Magnetic moments of ErFe8Al4 (I4/mmm)

The starting structure is Materials Project mp-1212817.

VASP relaxed the atoms and the lattice in PBE, with PBE PAW potentials (Al, Fe_pv, Er_3), a 520 eV cutoff, Gaussian smearing of 0.1 eV and 6×6×6 k-points along the computed cell's own vectors. The spins are collinear and spin–orbit coupling is left out, so no moment has an orbital part. An atom's moment is the part within a sphere round it, so the atoms' moments needn't add up to the cell's. In a test, such moments on V to Ni lay typically 0.2 to 0.4 μB from measured ordered moments. In a test, a search of spin orders like the one below ended with antiparallel spins for three in four known antiferromagnets, and with parallel ones for seven in eight ferromagnets.

Computing times, on virtual CPUs of a shared Intel Xeon server
Method | k-points | Work | Runs | Total CPU time
PBE (VASP) | 6×6×6 | 1 cell of 13 atoms, relaxed | 5 | 5.9 h
A total includes any relaxation, mostly from another method's geometry, and further runs for band edges, spin states, other properties or references, whose cells and meshes can differ.

The 4f electrons of Er are frozen in the core, as in Er³⁺, so no computed moment includes theirs. By Hund's rules the free ion has 9 μB, from spin and orbit together, and a crystal's field can lower that. The PBE formation energy is against the pure elements, each relaxed by the same method, and has no fitted corrections. In a test on known compounds, such values lay typically 0.05 eV per atom from measured enthalpies, and over 0.18 in one case of ten. It doesn't show whether the crystal is stable against other compounds.

The crystal is tetragonal, I4/mmm (No. 139), with a = 8.467 Å, c = 4.935 Å. These and the sites are of the conventional cell, and the computed one has 13 atoms.

Element | Site | Position | Spin moment in PBE, without the 4f electrons of Er (μB)
Al | 8i | 0, 0.3447, 0 | −0.06
Fe | 8f | 1/4, 1/4, 1/4 | 1.90
Fe | 8j | 0, 0.2295, 1/2 | 2.21
Er | 2a | 0, 0, 0 | −0.32

Net spin moment of the 13-atom cell, without the 4f electrons of Er: PBE gives 15.40 μB
Formation energy: PBE gives −0.233 eV/atom
Volume: PBE gives 13.61 Å³ per atom

In PBE the state given has parallel spins, and no gap or one of under 0.1 eV. Its spins started with sizes of 3 μB on Fe. The crystal was first relaxed from a start with parallel spins, and two other patterns of signs were then tried at that geometry. The first state is the one given. The nearest other had antiparallel spins that cancel, and lay 44 meV per atom of Fe above it. An order that wasn't tried may lie lower. The relaxation kept the symmetry of the atoms and their starting spins. Any distortions of under 0.02 Å were then averaged out.